Crystal record: IrCoNi2Al4 (Pmmm)

The starting structure is that of NiAl (Pm-3m), with 1/4 of the Ni replaced by Co and 1/4 of the Ni replaced by Ir in one ordered arrangement.

Structure relaxed by PBEsol in the program Quantum ESPRESSO. Relaxed separately: the machine-learned potential PET-OMat-S.

Computing times, on virtual CPUs of a shared server
Method | k-points | One run
PBEsol (Quantum ESPRESSO) | 14×7×7 | 2.6 min on 8 CPUs
r2SCAN (VASP) | 14×7×7 | not given
PET-OMat-S | n/a | under 1 s on 1 CPU
One run is the wall time to compute the 8-atom cell from scratch, at fixed geometry with those k-points, plus any analysis of its bands, orbitals and charges, which differs between methods.

The density of states is a broadened average over interpolated bands, and can be 20% or more from the value at the Fermi level itself. The properties listed below are for a state with no moment on Co or Ni.

{"space_group": "Pmmm (No. 47)", "abc_angstrom": [2.897, 5.774, 5.775], "angles": [90, 90, 90], "sites": [["Al", "4v", 0.5, 0.2403, 0.2453], ["Co", "1c", 0, 0, 0.5], ["Ni", "1a", 0, 0, 0], ["Ni", "1e", 0, 0.5, 0], ["Ir", "1g", 0, 0.5, 0.5]]}

At 0 K, PET-OMat-S finds no imaginary vibration in a supercell of 16 atoms.

Property | PBEsol | PET-OMat-S
Formation energy (eV/atom) | −0.692 | −0.702
Volume per atom (Å³) | 12.08 | 12.42
Bulk modulus (GPa) | n/a | 175
Density of states at E_F (states/eV per atom) | 0.45 | n/a

It has no band gap in PBEsol, and the states at the Fermi level are mainly Ni d and Co d.